CaRu2BPb2 (P4/mmm)

CaRu2BPb2 was modelled from CaRu2BGe2 (P4/mmm) by replacing Ge by Pb.

We optimised the atoms and lattice with plane-wave r2SCAN in our DFT code, keeping the symmetry. We then ran the hybrid HSE06 (our DFT code) on the result. For comparison we relaxed it with PBEsol (our DFT code) and the machine-learned potential PET-OMAD-S.

Computing times, on virtual CPUs of a shared AMD EPYC server
Method | k-points | One run
r2SCAN (our DFT code) | 9×9×7 | 44 s on 1 CPU
r2SCAN (VASP) | 9×9×7 | not given
PBEsol (our DFT code) | 9×9×7 | 27 s on 1 CPU
MVS (VASP) | 9×9×7 | not given
LAK (VASP) | 9×9×7 | not given
HSE06 (our DFT code) | 7×7×6 | 46 s on 4 CPUs
HSEsol (our DFT code) | 7×7×6 | 49 s on 4 CPUs
PET-OMAD-S | n/a | under 1 s on 1 CPU
PBEsol+DMFT (w2dynamics) | 10×10×6 | not given
One run is the wall time to compute the 6-atom cell from scratch, at fixed geometry with those k-points, plus any analysis of its bands, orbitals and charges, which differs between methods. DMFT's k-points and times are for primitive cells, which can have fewer atoms, and one run covers its bands and all the iterations of its loop.

A machine-learned potential finds that this structure, once disturbed, distorts and gains at least 66 meV per atom. HSE06 tends to make a metal's bands too wide and its moments too large, so a GGA is often nearer to measurement. The density of states is a broadened average over interpolated bands, and can be 20% or more from the value at the Fermi level itself.

Property | Method and value
Formation energy (eV/atom) | r2SCAN gives −0.136, PBEsol gives −0.063, PET-OMAD-S gives −0.066
Volume per atom (Å³) | r2SCAN gives 19.67, PBEsol gives 19.27, PET-OMAD-S gives 19.22
Bulk modulus (GPa) | PBEsol gives 104, PET-OMAD-S gives 97
Density of states at E_F (states/eV per atom) | r2SCAN gives 0.30, HSE06 gives 0.20, PBEsol gives 0.35
Shear modulus (GPa) | PBEsol gives 47, PET-OMAD-S gives 42
Debye temperature from elasticity (K) | PBEsol gives 274, PET-OMAD-S gives 258
Highest phonon at Γ (cm⁻¹) | PBEsol gives 492, PET-OMAD-S gives 499

It has no band gap in r2SCAN. It has none in HSE06 or HSEsol either. Dynamical mean-field theory (PBEsol+DMFT in w2dynamics; U = 4.7 eV and J = 0.62 eV on Ru d) describes the paramagnet at 600 K. Such results depend on U and J. The paramagnet is a Fermi liquid. It has a mass enhancement of 1.1 and no large unscreened d moment.

At 0 K, PBEsol finds a vibration that is very soft or unstable.

The crystal is tetragonal (P4/mmm). Its primitive cell in fractional coordinates:
a, b, c = 4.25, 4.25, 6.535 Å; α, β, γ = 90°, 90°, 90°
B 0 0 0.5
Ca 0 0 0
Pb 0.5 0.5 0.2332
Pb 0.5 0.5 0.7668
Ru 0 0.5 0.5
Ru 0.5 0 0.5